Relaxed structures: HgZn2Se2Te

Films of HgZn2Se2Te with (11-20) faces were cut to different thicknesses. Each has the bulk's composition, and bare surfaces. Indices refer to the conventional cell of the ordered crystal (P3m1). The in-plane lattice was held at the bulk's, and all atoms relaxed.

HgZn2Se2Te (P3m1), relaxed in HSE06:
{"group": "P3m1", "cell": {"a": 4.249, "c": 10.393}, "sites": [["Hg", "1a", 0, 0, 0.9927], ["Se", "1b", "1/3", "2/3", 0.5895], ["Se", "1c", "2/3", "1/3", 0.8951], ["Te", "1a", 0, 0, 0.2614], ["Zn", "1b", "1/3", "2/3", 0.3527], ["Zn", "1c", "2/3", "1/3", 0.6587]]}

HgZn2Se2Te (P3m1), relaxed in r2SCAN+rVV10:
{"group": "P3m1", "cell": {"a": 4.204, "c": 10.325}, "sites": [["Hg", "1a", 0, 0, 0.9943], ["Se", "1b", "1/3", "2/3", 0.5894], ["Se", "1c", "2/3", "1/3", 0.8926], ["Te", "1a", 0, 0, 0.2628], ["Zn", "1b", "1/3", "2/3", 0.3536], ["Zn", "1c", "2/3", "1/3", 0.6574]]}

The (11-20) surface of HgZn2Se2Te (P3m1), 4.2 Å film, relaxed in HSE06:
12
Lattice="10.3951 0 0 0 7.3584 0 0 0 15.1007" pbc="T T F"
Te 7.809 3.463 6.167
Se 1.174 6.012 6.242
Se 4.412 1.035 6.49
Hg 10.36 3.859 7.153
Zn 3.356 6.33 7.206
Zn 6.674 1.376 7.257
Zn 6.674 5.055 7.844
Hg 10.36 0.18 7.948
Zn 3.356 2.651 7.895
Se 4.412 4.715 8.611
Se 1.174 2.333 8.859
Te 7.809 7.142 8.934

The (11-20) surface of HgZn2Se2Te (P3m1), 4.2 Å film, relaxed in PBEsol:
12
Lattice="10.2946 0 0 0 7.2773 0 0 0 15.1007" pbc="T T F"
Te 7.727 3.418 6.176
Se 1.178 5.944 6.223
Se 4.364 1.03 6.48
Hg 10.265 3.815 7.167
Zn 3.325 6.264 7.213
Zn 6.599 1.361 7.27
Zn 6.599 5 7.83
Hg 10.265 0.176 7.934
Zn 3.325 2.625 7.888
Se 4.364 4.668 8.621
Se 1.178 2.305 8.877
Te 7.727 7.057 8.925

The (11-20) surface of HgZn2Se2Te (P3m1), 4.2 Å film, relaxed in r2SCAN:
12
Lattice="10.3745 0 0 0 7.3254 0 0 0 15.1007" pbc="T T F"
Te 7.784 3.443 6.175
Se 1.195 5.98 6.22
Se 4.401 1.037 6.5
Hg 10.34 3.835 7.168
Zn 3.348 6.308 7.205
Zn 6.65 1.373 7.268
Zn 6.65 5.036 7.833
Hg 10.34 0.173 7.933
Zn 3.348 2.646 7.896
Se 4.401 4.7 8.601
Se 1.195 2.317 8.88
Te 7.784 7.105 8.926

The (11-20) surface of HgZn2Se2Te (P3m1), 4.2 Å film, relaxed in r2SCAN+rVV10:
12
Lattice="10.3292 0 0 0 7.2806 0 0 0 15.1007" pbc="T T F"
Te 7.752 3.43 6.169
Se 1.19 5.934 6.207
Se 4.379 1.036 6.487
Hg 10.296 3.802 7.181
Zn 3.332 6.27 7.204
Zn 6.62 1.369 7.266
Zn 6.62 5.01 7.834
Hg 10.296 0.162 7.92
Zn 3.332 2.63 7.896
Se 4.379 4.676 8.614
Se 1.19 2.294 8.894
Te 7.752 7.07 8.931

The (11-20) surface of HgZn2Se2Te (P3m1), 6.3 Å film, relaxed in HSE06:
18
Lattice="10.3951 0 0 0 7.3584 0 0 0 17.2015" pbc="T T F"
Te 7.62 3.666 6.238
Se 1.136 6.143 6.253
Se 4.297 1.153 6.502
Hg 10.286 3.924 6.812
Zn 6.641 1.374 6.929
Zn 3.407 6.321 6.997
Zn 3.583 2.284 8.601
Se 1.111 2.38 8.601
Se 4.37 4.744 8.601
Zn 6.876 4.689 8.601
Hg 0.367 7.155 8.601
Te 7.876 7.169 8.601
Zn 3.407 6.321 10.205
Zn 6.641 1.374 10.272
Hg 10.286 3.924 10.389
Se 4.297 1.153 10.7
Se 1.136 6.143 10.949
Te 7.62 3.666 10.964

The (11-20) surface of HgZn2Se2Te (P3m1), 6.3 Å film, relaxed in PBEsol:
18
Lattice="10.2946 0 0 0 7.2773 0 0 0 17.2015" pbc="T T F"
Se 1.134 6.086 6.245
Te 7.526 3.627 6.26
Se 4.253 1.148 6.514
Hg 10.176 3.891 6.856
Zn 6.57 1.364 6.992
Zn 3.364 6.265 7.048
Se 1.121 2.343 8.601
Zn 3.568 2.253 8.601
Zn 6.808 4.62 8.601
Se 4.33 4.68 8.601
Hg 0.392 7.049 8.601
Te 7.816 7.065 8.601
Zn 6.57 1.364 10.209
Zn 3.364 6.265 10.153
Hg 10.176 3.891 10.346
Se 4.253 1.148 10.688
Te 7.526 3.627 10.941
Se 1.134 6.086 10.957

The (11-20) surface of HgZn2Se2Te (P3m1), 6.3 Å film, relaxed in r2SCAN:
18
Lattice="10.3745 0 0 0 7.3254 0 0 0 17.2015" pbc="T T F"
Te 7.578 3.65 6.248
Se 1.156 6.114 6.232
Se 4.292 1.148 6.515
Hg 10.245 3.911 6.83
Zn 6.618 1.372 6.968
Zn 3.397 6.303 7.022
Zn 3.583 2.277 8.601
Se 1.129 2.366 8.601
Se 4.359 4.723 8.601
Zn 6.852 4.673 8.601
Hg 0.41 7.09 8.601
Te 7.872 7.131 8.601
Zn 6.618 1.372 10.233
Zn 3.397 6.303 10.18
Hg 10.245 3.911 10.372
Se 4.292 1.148 10.687
Te 7.578 3.65 10.954
Se 1.156 6.114 10.97

The (11-20) surface of HgZn2Se2Te (P3m1), 6.3 Å film, relaxed in r2SCAN+rVV10:
18
Lattice="10.3292 0 0 0 7.2806 0 0 0 17.2015" pbc="T T F"
Te 7.541 3.642 6.249
Se 1.144 6.076 6.226
Se 4.27 1.15 6.513
Hg 10.198 3.875 6.849
Zn 6.591 1.368 6.973
Zn 3.378 6.266 7.023
Se 1.127 2.337 8.601
Zn 3.575 2.266 8.601
Zn 6.826 4.646 8.601
Se 4.34 4.696 8.601
Hg 0.419 7.013 8.601
Te 7.848 7.093 8.601
Zn 6.591 1.368 10.228
Zn 3.378 6.266 10.178
Hg 10.198 3.875 10.353
Se 4.27 1.15 10.688
Te 7.541 3.642 10.953
Se 1.144 6.076 10.976

The (11-20) surface of HgZn2Se2Te (P3m1), 8.4 Å film, relaxed in HSE06:
24
Lattice="10.3951 0 0 0 7.3584 0 0 0 19.3022" pbc="T T F"
Te 7.663 3.663 6.151
Se 1.176 6.069 6.165
Se 4.27 1.157 6.51
Hg 10.291 3.913 6.939
Zn 6.595 1.456 6.998
Zn 3.369 6.346 7.118
Hg 0.179 7.337 8.215
Zn 6.836 4.768 8.399
Zn 3.55 2.366 8.508
Se 1.096 2.412 8.719
Se 4.36 4.784 8.686
Te 7.787 7.238 8.662
Se 4.36 1.105 10.616
Te 7.787 3.559 10.641
Se 1.096 6.091 10.583
Zn 3.55 6.045 10.795
Zn 6.836 1.089 10.903
Hg 0.179 3.658 11.087
Zn 3.369 2.666 12.184
Zn 6.595 5.135 12.304
Hg 10.291 0.234 12.364
Se 4.27 4.836 12.792
Se 1.176 2.389 13.137
Te 7.663 7.342 13.151

The (11-20) surface of HgZn2Se2Te (P3m1), 8.4 Å film, relaxed in PBEsol:
24
Lattice="10.2946 0 0 0 7.2773 0 0 0 19.3022" pbc="T T F"
Te 7.571 3.626 6.184
Se 1.18 6.008 6.167
Se 4.22 1.154 6.537
Hg 10.183 3.886 6.984
Zn 6.518 1.452 7.063
Zn 3.328 6.287 7.169
Hg 0.189 7.232 8.24
Zn 6.771 4.704 8.419
Zn 3.53 2.337 8.534
Se 1.099 2.382 8.739
Se 4.32 4.727 8.704
Te 7.711 7.147 8.681
Se 4.32 1.088 10.598
Te 7.711 3.508 10.621
Se 1.099 6.021 10.563
Zn 3.53 5.975 10.768
Zn 6.771 1.065 10.883
Hg 0.189 3.594 11.063
Zn 3.328 2.648 12.133
Zn 6.518 5.091 12.239
Hg 10.183 0.247 12.319
Se 4.22 4.792 12.765
Se 1.18 2.369 13.135
Te 7.571 7.264 13.118

The (11-20) surface of HgZn2Se2Te (P3m1), 8.4 Å film, relaxed in r2SCAN:
24
Lattice="10.3745 0 0 0 7.3254 0 0 0 19.3022" pbc="T T F"
Se 1.207 6.017 6.139
Te 7.63 3.648 6.169
Se 4.255 1.155 6.533
Zn 6.562 1.461 7.033
Hg 10.258 3.889 6.98
Zn 3.36 6.321 7.141
Hg 0.183 7.318 8.155
Zn 6.821 4.747 8.412
Zn 3.546 2.355 8.526
Se 4.356 4.762 8.689
Te 7.771 7.206 8.66
Se 1.111 2.4 8.759
Se 1.111 6.063 10.543
Se 4.356 1.099 10.613
Te 7.771 3.543 10.642
Zn 3.546 6.018 10.776
Zn 6.821 1.084 10.89
Hg 0.183 3.656 11.147
Zn 3.36 2.659 12.161
Hg 10.258 0.226 12.322
Zn 6.562 5.123 12.269
Se 4.255 4.818 12.769
Te 7.63 7.311 13.133
Se 1.207 2.354 13.163

The (11-20) surface of HgZn2Se2Te (P3m1), 8.4 Å film, relaxed in r2SCAN+rVV10:
24
Lattice="10.3292 0 0 0 7.2806 0 0 0 19.3022" pbc="T T F"
Se 1.201 5.966 6.136
Te 7.602 3.636 6.173
Se 4.227 1.158 6.534
Zn 6.529 1.462 7.045
Hg 10.214 3.854 7.023
Zn 3.34 6.285 7.151
Hg 0.179 7.267 8.139
Zn 6.796 4.719 8.413
Zn 3.534 2.343 8.533
Se 4.34 4.734 8.697
Te 7.74 7.168 8.667
Se 1.107 2.373 8.788
Se 1.107 6.014 10.514
Se 4.34 1.093 10.605
Te 7.74 3.528 10.635
Zn 3.534 5.983 10.769
Zn 6.796 1.079 10.889
Hg 0.179 3.626 11.163
Zn 3.34 2.644 12.152
Hg 10.214 0.214 12.279
Zn 6.529 5.102 12.257
Se 4.227 4.798 12.768
Te 7.602 7.277 13.129
Se 1.201 2.325 13.167
